Crystal record: CsVAs2O8 (C2/m)

The starting structure is that of RbTaP2O8 (C2/m), with Ta replaced by V, P replaced by As, and Rb replaced by Cs.

VASP relaxed the atoms and the lattice in PBE+U, with PBE PAW potentials (O, V_pv, As, Cs_sv), a 520 eV cutoff, Gaussian smearing of 0.05 eV, U = 3.25 eV on V d and 5×5×3 k-points along the computed cell's own vectors. r2SCAN was run once at that geometry, with no U, from the same starting spins. The spins are collinear and spin–orbit coupling is left out, so no moment has an orbital part. An atom's moment is the part within a sphere round it, so the atoms' moments needn't add up to the cell's.

Computing times, on virtual CPUs of a shared Intel Xeon server
Method | k-points | Work | Runs | Total CPU time
PBE+U (VASP) | 5×5×3 | 1 cell of 12 atoms, relaxed | 6 | 2.2 h
r2SCAN (VASP) | 5×5×3 | 1 cell of 12 atoms, fixed geometry | 1 | 16 min
A total includes any relaxation, mostly from another method's geometry, and further runs for band edges, spin states, other properties or references, whose cells and meshes can differ.

The PBE+U formation energy is against the pure elements, each relaxed by the same method but with no U on V. It includes the fitted corrections of Wang et al. (2021) that the Materials Project uses: −0.687 eV for each O and −1.700 eV for each V. In a test on known compounds, such values lay typically 0.05 eV per atom from measured enthalpies, and over 0.18 in one case of ten. It doesn't show whether the crystal is stable against other compounds.

The crystal is monoclinic (C2/m). Its 12-atom cell in extended XYZ format, in Å:
12
Lattice="4.2857 -2.7043 -0.0672 4.2857 2.7043 -0.0672 -0.6022 0 9.0805" pbc="T T T"
O 2.2 0 7.703
O 4.206 -1.377 3.118
O 3.764 1.377 5.828
O 4.206 1.377 3.118
O 3.764 -1.377 5.828
O 5.769 0 1.243
O 1.533 0 4.867
O 6.436 0 4.08
V -0.301 0 4.54
As 5.232 0 2.815
As 2.737 0 6.132
Cs 0 0 0

Spin moments in μB, in the same order of atoms:
PBE+U: 0.00 0.00 0.00 0.00 0.00 0.00 0.00 0.00 0.00 0.00 0.00 0.00
r2SCAN: 0.00 0.00 0.00 0.00 0.00 0.00 0.00 0.00 0.00 0.00 0.00 0.00

Property | Method and value
Net spin moment of the 12-atom cell | PBE+U gives 0.00 μB, r2SCAN gives 0.00 μB
Formation energy | PBE+U gives −1.934 eV/atom
Volume | PBE+U gives 17.52 Å³ per atom

In PBE+U the state given has no atom with a moment of 0.1 μB or more, and a gap at the computed k-points. Its spins started with sizes of 3 μB on V. The crystal was first relaxed from a start with parallel spins, and two other patterns of signs were then tried at that geometry. Both ended with much the same moments as the first. An order that wasn't tried may lie lower. The relaxation kept the symmetry of the atoms and their starting spins. Any distortions of under 0.02 Å were then averaged out.